Relaxed structures: SnGeS3Se

In SnGeS3Se, every Sn atom was replaced by Ti, Zr or Hf. Each began in the structure of SnGeS3Se, and the atoms and the lattice relaxed within its symmetry.

TiGeS3Se (P3m1), held on the lattice of SnGeS3Se, relaxed in PBE+D3(BJ) (GPAW):
{"group": "P3m1", "cell": {"a": 3.579, "c": 11.696}, "sites": [["Ge", "1b", "1/3", "2/3", 0.374], ["S", "1a", 0, 0, 0.4902], ["S", "1a", 0, 0, 0.994], ["S", "1c", "2/3", "1/3", 0.2584], ["Se", "1b", "1/3", "2/3", 0.7492], ["Ti", "1c", "2/3", "1/3", 0.8841]]}
